Relaxed structures: NaVO2F2

In NaVO2F2, one Na atom in 4 was replaced by Li, K or Pb. All runs used one cell of 24 atoms, in which the atoms and the lattice relaxed.

NaVO2F2 (P21), relaxed in r2SCAN:
{"group": "P2_1", "cell": {"a": 6.378, "b": 3.533, "c": 7.149, "beta": 109.51}, "sites": [["F", "2a", 0.1239, 0.9808, 0.8875], ["F", "2a", 0.3582, 0.4807, 0.242], ["Na", "2a", 0.129, 0.9822, 0.2143], ["O", "2a", 0.2168, 0.0244, 0.5583], ["O", "2a", 0.4066, 0.4936, 0.8597], ["V", "2a", 0.3641, 0.0218, 0.7856]]}

NaVO2F2 (P21), relaxed in PBEsol:
{"group": "P2_1", "cell": {"a": 6.4, "b": 3.548, "c": 7.186, "beta": 109.35}, "sites": [["F", "2a", 0.1269, 0.9793, 0.8889], ["F", "2a", 0.3567, 0.4791, 0.238], ["Na", "2a", 0.1283, 0.9809, 0.2183], ["O", "2a", 0.2213, 0.0261, 0.5631], ["O", "2a", 0.4086, 0.4944, 0.8619], ["V", "2a", 0.3674, 0.0236, 0.7901]]}

NaVO2F2 (P21), relaxed in r2SCAN+rVV10:
{"group": "P2_1", "cell": {"a": 6.323, "b": 3.525, "c": 7.09, "beta": 109.74}, "sites": [["F", "2a", 0.1229, 0.9813, 0.8891], ["F", "2a", 0.3583, 0.4811, 0.2453], ["Na", "2a", 0.1278, 0.9822, 0.2141], ["O", "2a", 0.2118, 0.0239, 0.5563], ["O", "2a", 0.4069, 0.4945, 0.8604], ["V", "2a", 0.3635, 0.0205, 0.7852]]}

Li substituting for Na in NaVO2F2 (P21), 1 in 4, relaxed in r2SCAN:
24
Lattice="0.0006 6.983 -0.0146 6.2918 -3.4912 0.0532 -3.8785 0.0139 -6.6769" pbc="T T T"
F 1.412 -0.213 -5.806
O -0.315 1.738 -5.77
F 1.414 3.628 -5.818
O -0.634 5.237 -5.64
Li 2.847 -1.768 -5.247
V -0.372 0.072 -5.186
Na 2.811 1.719 -5.207
V -0.387 3.554 -5.196
F -2.237 0.16 -5.05
F -2.232 3.266 -5.067
O -0.046 3.533 -3.657
O -0.029 0.118 -3.648
O 2.402 -1.686 -3.047
O 2.345 1.818 -2.943
F 4.61 -1.811 -1.653
F 4.619 1.688 -1.67
V 2.776 -1.695 -1.509
Na -0.316 -0.035 -1.367
V 2.791 1.804 -1.427
Na -0.327 3.411 -1.375
O 2.885 -0.037 -0.957
O 2.895 3.487 -0.938
F 1.007 5.174 -0.812
F 1.045 1.692 -0.651

Li substituting for Na in NaVO2F2 (P21), 1 in 4, relaxed in PBEsol:
24
Lattice="0.0015 7.0184 -0.0203 6.3121 -3.508 0.0809 -3.9172 0.0188 -6.7333" pbc="T T T"
F 1.371 -0.195 -5.86
F 1.372 3.623 -5.877
O -0.376 1.754 -5.822
O -0.655 5.273 -5.7
Li 2.87 -1.773 -5.258
V -0.408 0.086 -5.254
V -0.423 3.588 -5.268
Na 2.767 1.731 -5.202
F -2.276 0.146 -5.109
F -2.269 3.3 -5.131
O -0.067 0.135 -3.709
O -0.085 3.565 -3.721
O 2.431 -1.687 -3.017
O 2.359 1.832 -2.912
F 4.625 -1.829 -1.607
F 4.631 1.689 -1.633
V 2.796 -1.695 -1.47
Na -0.295 -0.044 -1.407
V 2.809 1.822 -1.389
Na -0.306 3.422 -1.419
O 2.895 -0.035 -0.936
O 2.907 3.506 -0.916
F 1.025 5.192 -0.802
F 1.058 1.694 -0.631

Li substituting for Na in NaVO2F2 (P21), 1 in 4, relaxed in r2SCAN+rVV10:
24
Lattice="-0.0006 6.9623 -0.0153 6.2414 -3.4819 0.0313 -3.8242 0.0154 -6.5867" pbc="T T T"
F 1.437 3.638 -5.755
F 1.435 -0.22 -5.744
O -0.274 1.737 -5.709
O -0.618 5.226 -5.571
Li 2.816 -1.762 -5.187
Na 2.811 1.717 -5.164
V -0.346 0.066 -5.118
V -0.361 3.536 -5.129
F -2.203 0.174 -4.965
F -2.2 3.253 -4.983
O 0.012 0.111 -3.584
O -0.006 3.515 -3.594
O 2.365 -1.69 -3.048
O 2.306 1.807 -2.939
F 4.583 -1.802 -1.681
F 4.591 1.687 -1.697
V 2.754 -1.697 -1.514
V 2.769 1.792 -1.428
Na -0.312 -0.031 -1.339
Na -0.323 3.402 -1.348
O 2.866 -0.036 -0.958
O 2.877 3.481 -0.937
F 0.989 5.162 -0.804
F 1.032 1.69 -0.637

K substituting for Na in NaVO2F2 (P21), 1 in 4, relaxed in r2SCAN:
24
Lattice="0.0014 7.0891 0.1043 6.4626 -3.5421 0.0858 -4.0791 -0.1037 -7.0378" pbc="T T T"
F 1.24 0.011 -6.275
F 1.221 3.146 -6.219
O -0.429 5.161 -5.994
O -0.77 1.64 -5.86
V -0.49 -0.025 -5.505
V -0.467 3.518 -5.436
K 2.61 -1.989 -5.348
F -2.269 -0.417 -5.282
Na 2.632 1.575 -5.342
F -2.287 3.544 -5.178
O -0.014 -0.08 -3.988
O 0.02 3.561 -3.924
O 2.531 1.917 -2.975
O 2.453 -1.575 -2.84
F 4.72 -1.824 -1.583
Na -0.329 -0.081 -1.581
F 4.712 1.707 -1.572
Na -0.307 3.515 -1.516
V 2.868 1.876 -1.427
V 2.884 -1.648 -1.324
F 1.054 1.686 -0.873
O 2.948 3.503 -0.851
O 2.978 0.019 -0.821
F 1.106 5.255 -0.567

K substituting for Na in NaVO2F2 (P21), 1 in 4, relaxed in r2SCAN+rVV10:
24
Lattice="0.0003 7.0696 0.1223 6.3985 -3.5331 0.079 -4.0421 -0.1217 -6.973" pbc="T T T"
F 1.233 -0.004 -6.237
F 1.21 3.113 -6.174
O -0.425 5.13 -5.93
O -0.781 1.619 -5.803
V -0.488 -0.049 -5.454
V -0.468 3.484 -5.374
K 2.57 -2.01 -5.299
Na 2.582 1.546 -5.275
F -2.259 -0.445 -5.207
F -2.279 3.519 -5.087
O 0.01 -0.1 -3.944
O 0.044 3.524 -3.87
O 2.484 1.91 -2.949
O 2.4 -1.561 -2.822
F 4.685 -1.814 -1.599
Na -0.308 -0.08 -1.572
F 4.678 1.708 -1.574
Na -0.286 3.512 -1.499
V 2.84 1.868 -1.406
V 2.855 -1.645 -1.314
O 2.95 0.024 -0.802
F 1.03 1.684 -0.847
O 2.918 3.499 -0.826
F 1.083 5.243 -0.525

Pb substituting for Na in NaVO2F2 (P21), 1 in 4, spin-polarized, relaxed in r2SCAN:
24
Lattice="-0.0004 7.0874 -0.0001 6.4162 -3.5439 0.1882 -4.1029 0.0001 -7.0255" pbc="T T T"
F 1.243 0.134 -6.281
F 1.243 3.39 -6.281
O -0.602 5.305 -6.058
O -0.809 1.763 -5.921
V -0.557 -0.006 -5.525
V -0.556 3.531 -5.523
Na 2.523 1.762 -5.307
Pb 2.491 -1.781 -5.232
F -2.446 -0.122 -5.2
F -2.446 3.647 -5.198
O -0.033 -0.067 -4.016
O -0.032 3.592 -4.015
O 2.446 1.758 -2.864
O 2.502 -1.782 -2.773
Na -0.255 -0.041 -1.64
F 4.727 1.762 -1.588
Na -0.255 3.567 -1.639
F 4.754 -1.781 -1.476
V 2.895 1.76 -1.343
V 2.901 -1.784 -1.22
O 2.963 0.014 -0.802
O 2.963 3.51 -0.805
F 1.017 1.762 -0.706
F 1.08 5.306 -0.633

Pb substituting for Na in NaVO2F2 (P21), 1 in 4, spin-polarized, relaxed in PBEsol:
24
Lattice="-0.0001 7.103 0.002 6.4347 -3.5513 0.1656 -4.0915 -0.0022 -7.0154" pbc="T T T"
F 1.269 0.114 -6.275
F 1.269 3.413 -6.274
O -0.593 5.315 -6.056
O -0.762 1.763 -5.946
V -0.54 -0.009 -5.551
V -0.54 3.535 -5.55
Na 2.563 1.763 -5.301
Pb 2.507 -1.788 -5.237
F -2.424 -0.102 -5.218
F -2.425 3.629 -5.217
O -0.032 -0.068 -4.033
O -0.033 3.594 -4.032
O 2.513 -1.784 -2.789
O 2.454 1.768 -2.849
Na -0.253 -0.037 -1.651
Na -0.253 3.57 -1.65
F 4.739 1.766 -1.581
F 4.762 -1.785 -1.484
V 2.909 1.767 -1.322
V 2.91 -1.784 -1.227
O 2.978 0.009 -0.803
O 2.978 3.524 -0.802
F 1.03 1.766 -0.685
F 1.09 5.318 -0.643

Pb substituting for Na in NaVO2F2 (P21), 1 in 4, spin-polarized, relaxed in r2SCAN+rVV10:
24
Lattice="-0.0003 7.0774 0.001 6.3303 -3.5388 0.2122 -4.0757 -0.0011 -6.9966" pbc="T T T"
F 1.203 0.141 -6.268
F 1.204 3.376 -6.27
O -0.618 5.297 -6.024
O -0.847 1.759 -5.878
V -0.58 -0.006 -5.49
V -0.579 3.523 -5.489
Pb 2.403 -1.78 -5.182
Na 2.427 1.758 -5.241
F -2.455 -0.135 -5.14
F -2.455 3.652 -5.139
O -0.019 -0.07 -3.992
O -0.016 3.587 -3.992
O 2.39 1.757 -2.844
O 2.43 -1.779 -2.741
Na -0.223 -0.043 -1.64
F 4.684 1.76 -1.591
Na -0.222 3.563 -1.64
F 4.705 -1.778 -1.478
V 2.859 1.758 -1.328
V 2.862 -1.781 -1.196
O 2.925 0.017 -0.781
O 2.926 3.503 -0.782
F 0.989 1.761 -0.69
F 1.055 5.298 -0.587
